Relaxed structures: Ga6AlP3As4

In Ga6AlP3As4, every P atom was replaced by N or Sb. Each began in the structure of Ga6AlP3As4, and the atoms and the lattice relaxed within its symmetry.

Ga6AlN3As4 (R3m), relaxed in PBE+D3 (CP2K):
{"group": "R3m", "cell": {"a": 3.695, "c": 64.037}, "sites": [["Al", "3a", 0, 0, 0.7145], ["As", "3a", 0, 0, 0.0322], ["As", "3a", 0, 0, 0.3113], ["As", "3a", 0, 0, 0.4734], ["As", "3a", 0, 0, 0.7527], ["Ga", "3a", 0, 0, 0.1566], ["Ga", "3a", 0, 0, 0.2726], ["Ga", "3a", 0, 0, 0.4355], ["Ga", "3a", 0, 0, 0.5674], ["Ga", "3a", 0, 0, 0.8621], ["Ga", "3a", 0, 0, 0.994], ["N", "3a", 0, 0, 0.187], ["N", "3a", 0, 0, 0.5981], ["N", "3a", 0, 0, 0.8925]]}

Ga6AlSb3As4 (R3m), relaxed in PBE+D3 (CP2K):
{"group": "R3m", "cell": {"a": 4.192, "c": 71.773}, "sites": [["Al", "3a", 0, 0, 0.7142], ["As", "3a", 0, 0, 0.0372], ["As", "3a", 0, 0, 0.3253], ["As", "3a", 0, 0, 0.4606], ["As", "3a", 0, 0, 0.7486], ["Ga", "3a", 0, 0, 0.0024], ["Ga", "3a", 0, 0, 0.1376], ["Ga", "3a", 0, 0, 0.291], ["Ga", "3a", 0, 0, 0.4259], ["Ga", "3a", 0, 0, 0.5734], ["Ga", "3a", 0, 0, 0.8555], ["Sb", "3a", 0, 0, 0.1751], ["Sb", "3a", 0, 0, 0.6104], ["Sb", "3a", 0, 0, 0.8928]]}
